Crystal record: W4Mo2C3Si3 (P3m1)

The starting structure is that of WC (P-6m2), with 1/3 of the W replaced by Mo and 1/2 of the C replaced by Si in one ordered arrangement.

Method
We optimised the atoms and lattice with plane-wave r2SCAN in our DFT code, keeping the symmetry. For comparison we relaxed it with the hybrid HSE06 (our DFT code).

Computing times, on virtual CPUs of a shared AMD EPYC server
Method | k-points | One run
r2SCAN (our DFT code) | 14×14×2 | 94 s on 1 CPU
r2SCAN+SOC (our DFT code) | 14×14×2 | 2 min on 2 CPUs
TM (VASP) | 14×14×2 | not given
HSE06 (our DFT code) | 13×13×2 | 85 s on 8 CPUs
One run is the wall time to compute the 12-atom cell from scratch, at fixed geometry with those k-points, plus any analysis of its bands, orbitals and charges, which differs between methods.

The formation energy's elemental references include diamond-cubic C. The resistivity is only the part that phonons cause in a perfect, ordered crystal, by the Boltzmann equation with harmonic phonons and no thermal expansion. In tests, half of 74 compounds measured 1.1 to 2 times r2SCAN's value, or 1.2 to 2.1 times PBEsol's, in part from their defects. A quarter measured more, carbides often several times as much, and a few about a third less than was computed. Spin-orbit coupling is left out, and can matter with W: in tests with Ta, W, Re, Ir and Pt, leaving it out put the resistivity 4 to 36% low. The mean over directions is the inverse of the mean conductivity, and is near a polycrystal's value. HSE06 tends to make a metal's bands too wide and its moments too large, so a GGA is often nearer to measurement.

Properties
Property | Method and value
Formation energy (eV/atom) | r2SCAN gives −0.082, HSE06 gives −0.076
Volume per atom (Å³) | r2SCAN gives 12.46, HSE06 gives 12.30
Resistivity from phonons at 300 K (mean over directions), in μΩ cm | r2SCAN gives 55

It has no band gap in r2SCAN, and the states at the Fermi level are mainly W d and Mo d. It has none in HSE06 either.

Stability
At 0 K, r2SCAN finds no imaginary vibration in a supercell of 600 atoms.

Structure
{"space_group": "P3m1 (No. 156)", "abc_angstrom": [2.974, 2.974, 19.522], "angles": [90, 90, 120], "sites": [["C", "1a", 0, 0, 0.4383], ["C", "1a", 0, 0, 0.5836], ["C", "1a", 0, 0, 0.7283], ["Si", "1a", 0, 0, 0.0822], ["Si", "1a", 0, 0, 0.2705], ["Si", "1a", 0, 0, 0.8973], ["Mo", "1b", 0.3333, 0.6667, 0.9889], ["Mo", "1b", 0.3333, 0.6667, 0.5109], ["W", "1b", 0.3333, 0.6667, 0.1776], ["W", "1b", 0.3333, 0.6667, 0.3677], ["W", "1b", 0.3333, 0.6667, 0.6554], ["W", "1b", 0.3333, 0.6667, 0.7991]]}